Relaxed structures: In2PI

Hydrostatic pressure was applied to In2PI. The atoms and the lattice relaxed at each pressure.

In2PI (P-6m2), at 1 GPa, relaxed in rev-vdW-DF2 (VASP):
{"group": "P-6m2", "cell": {"a": 4.168, "c": 18.922}, "sites": [["I", "2h", "1/3", "2/3", 0.2069], ["In", "2h", "1/3", "2/3", 0.4078], ["In", "2i", "2/3", "1/3", 0.1021], ["P", "2g", 0, 0, 0.3747]]}

In2PI (P-6m2), at 2 GPa, relaxed in rev-vdW-DF2 (VASP):
{"group": "P-6m2", "cell": {"a": 4.128, "c": 18.443}, "sites": [["I", "2h", "1/3", "2/3", 0.2079], ["In", "2h", "1/3", "2/3", 0.4094], ["In", "2i", "2/3", "1/3", 0.1003], ["P", "2g", 0, 0, 0.3735]]}

In2PI (P-6m2), at 4 GPa, relaxed in rev-vdW-DF2 (VASP):
{"group": "P-6m2", "cell": {"a": 3.975, "c": 17.374}, "sites": [["I", "2h", "1/3", "2/3", 0.2098], ["In", "2h", "1/3", "2/3", 0.4175], ["In", "2i", "2/3", "1/3", 0.0937], ["P", "2g", 0, 0, 0.362]]}
